Y2GaSc9N12 (C2/m)

Y2GaSc9N12 was derived from YSc3N4 (Cmmm; itself made from ScN by substitution) by replacing 33.3% of the Y by Ga in an ordered pattern.

The geometry is from PBE (VASP, 520 eV cutoff) under symmetry constraints. Single-point runs followed with the hybrid r2SCANh (VASP) and mBJ (VASP). Values from the machine-learned potential MACE-MPA-0+D3(BJ) follow a separate relaxation.

Computing times, on virtual CPUs of a shared server
Method | k-points | One run
PBE (VASP) | 4×4×3 | 3.7 min on 8 CPUs
mBJ (VASP) | 4×4×3 | 31 min on 16 CPUs
r2SCANh (VASP) | 2×2×2 | 19 min on 16 CPUs
MACE-MPA-0+D3(BJ) | n/a | 1 s on 1 CPU
One run is the wall time to compute the 24-atom cell from scratch, at fixed geometry with those k-points, plus any analysis of its bands, orbitals and charges, which differs between methods.

Monoclinic, C2/m (No. 12), with a = 9.160 Å, b = 9.159 Å, c = 7.234 Å, β = 108.6°
N 4h (0, 0.249, 1/2), 8j (0.167, 0.245, 0.168), 4i (0.076, 0, 0.828), 4i (0.414, 0, 0.176), 4i (0.248, 0, 0.492)
Sc 4i (0.166, 0, 0.171), 2d (0, 1/2, 1/2), 8j (0.419, 0.252, 0.171), 4f (1/4, 1/4, 1/2)
Ga 2c (0, 0, 1/2)
Y 4i (0.670, 0, 0.169)

Y has 6 N at 2.32 to 2.37 Å; Sc has 6 N at 2.20 to 2.35 Å; Ga has 6 N at 2.25 to 2.30 Å.

Band gap (eV): PBE gives 0.21, r2SCANh gives 1.23, mBJ gives 1.19
Formation energy (eV/atom): PBE gives −1.668, MACE-MPA-0+D3(BJ) gives −1.861
Volume per atom (Å³): PBE gives 11.98, MACE-MPA-0+D3(BJ) gives 11.65
Bulk modulus (GPa): MACE-MPA-0+D3(BJ) gives 191

The PBE gap is so narrow that the bands may be crossed or inverted.

At 0 K, MACE-MPA-0+D3(BJ) finds no imaginary vibration at the zone centre. Its PBE energy of mixing from YSc3N4 and GaSc3N4 in the Cmmm structure is +11 meV/atom.